Crystal record: LuScMn2Ru2Ge4 (C222)

LuScMn2Ru2Ge4 was built from ScMnRuSi2 (I-4m2) by replacing 50% of the Sc by Lu in an ordered pattern, then replacing Si by Ge.

Structure relaxed by r2SCAN in our DFT code. Also run on that structure: the hybrid HSE06 (our DFT code). Relaxed separately: PBEsol (our DFT code).

Computing times, on virtual CPUs of a shared AMD EPYC server
Method | k-points | One run
r2SCAN (our DFT code) | 6×7×7 | 2.3 min on 2 CPUs
r2SCAN (VASP) | 6×7×7 | not given
PBEsol (our DFT code) | 6×7×7 | 2.5 min on 1 CPU
r2SCAN (our DFT code, second run) | 6×7×7 | 98 s on 2 CPUs
HSE06 (our DFT code) | 6×7×7 | 93 s on 16 CPUs
PBEsol+DMFT (w2dynamics) | 8×6×8 | not given
One run is the wall time to compute the 10-atom cell from scratch, at fixed geometry with those k-points, plus any analysis of its bands, orbitals and charges, which differs between methods. DMFT's k-points and times are for primitive cells, which can have fewer atoms, and one run covers its bands and all the iterations of its loop.

r2SCAN tends to overstate a metal's moments. The formation energy's elemental references include antiferromagnetic fcc Mn. HSE06 tends to make a metal's bands too wide and its moments too large, so a GGA is often nearer to measurement. The density of states is a broadened average over interpolated bands, and can be 20% or more from the value at the Fermi level itself. Bulk LuScMn2Ru2Ge4 (LuScMn2Ru2Ge4) was computed with parallel spins. At its relaxed geometry under PBEsol, the lower of two antiparallel starts ends about 35 meV per magnetic atom higher, and no other order was tried. That test may not hold for r2SCAN, which finds much larger moments.

{"space_group": "C222 (No. 21)", "abc_angstrom": [5.588, 10.669, 5.591], "angles": [90, 90, 90], "sites": [["Ge", "4g", 0, 0.3848, 0], ["Ge", "4h", 0, 0.1147, 0.5], ["Lu", "2a", 0, 0, 0], ["Sc", "2c", 0, 0.5, 0.5], ["Mn", "4k", 0.25, 0.25, 0.2513], ["Ru", "4k", 0.25, 0.25, 0.749]]}

Method | Formation energy (eV/atom) | Spin moment per atom (μB) | Volume per atom (Å³) | Density of states within 0.4 eV of E_F (states/eV per atom)
r2SCAN | −0.589 | 0.59 | 16.67 | 0.40
HSE06 | n/a | 0.63 | n/a | 0.31
PBEsol | −0.512 | 0.55 | 16.19 | 0.48

It has no band gap in r2SCAN. It has none in HSE06 either. Dynamical mean-field theory (PBEsol+DMFT in w2dynamics; U = 6 eV and J = 0.76 eV on Mn d; U = 4.7 eV and J = 0.62 eV on Ru d; no 4f states) describes the paramagnet at 600 K. Such results depend on U and J. The paramagnet is a bad metal, in which d electrons of Mn scatter too strongly to form quasiparticles, so it has no mass enhancement. It has unscreened d moments of up to 2.9 μB.

At 0 K, the machine-learned potential MACE-MPA-0 finds no imaginary vibration in a supercell of 80 atoms.